Crystal record: Cd5HgS3Se3 (P3m1)

Cd5HgS3Se3 was modelled from Cd5ZnS3Se3 (P3m1; itself made from CdSe by substitution) by replacing Zn by Hg.

Our DFT code relaxed the cell in PBEsol, with our DFT code's soft PAW datasets, plane waves to 420 eV, Gaussian smearing of 0.02 eV. That geometry also served for the hybrid HSE06 (VASP). A copy was also relaxed with the machine-learned potential MACE-MPA-0 and r2SCAN (our DFT code).

Computing times, on virtual CPUs of a shared Intel Xeon (Granite Rapids) server
Method | k-points | One run
PBEsol (our DFT code) | 7×7×1 | 93 s on 1 CPU
r2SCAN (our DFT code) | 7×7×1 | 66 s on 1 CPU
HSE06 (VASP) | 4×4×1 | not given
MACE-MPA-0 | n/a | under 1 s on 1 CPU
One run is the wall time to compute the 12-atom cell from scratch, at fixed geometry with those k-points, plus any analysis of its bands, orbitals and charges, which differs between methods.

Spin-orbit coupling is left out of the properties listed below, though the crystal holds Hg. The formation energy's elemental references include the S8 molecule.

Property | PBEsol | HSE06 | MACE-MPA-0 | r2SCAN
Band gap (eV) | 0.13 | 1.16 | n/a | 0.60
Formation energy (eV/atom) | −0.533 | n/a | −0.558 | −0.696
Volume per atom (Å³) | 26.48 | n/a | 28.36 | 27.18
Bulk modulus (GPa) | 56 | n/a | 44 | 55
Harmonic-mean electron mass (m_e) | n/a | n/a | n/a | 0.086
Harmonic-mean hole mass (m_e) | n/a | n/a | n/a | 0.25

The PBEsol gap is so narrow that the bands may be crossed or inverted.

At 0 K, PBEsol finds no imaginary vibration at the zone centre.

Trigonal, P3m1 (No. 156), with a = 4.213 Å, c = 20.669 Å
S 1b (1/3, 2/3, 0.4526), 1c (2/3, 1/3, 0.2931), 1a (0, 0, 0.1338)
Hg 1a (0, 0, 0.0111)
Se 1b (1/3, 2/3, 0.9630), 1c (2/3, 1/3, 0.7901), 1a (0, 0, 0.6171)
Cd 1b (1/3, 2/3, 0.8359), 1c (2/3, 1/3, 0.6630), 1a (0, 0, 0.4896), 1b (1/3, 2/3, 0.3302), 1c (2/3, 1/3, 0.1706)

Hg has 1 S at 2.54 and 3 Se at 2.63 Å.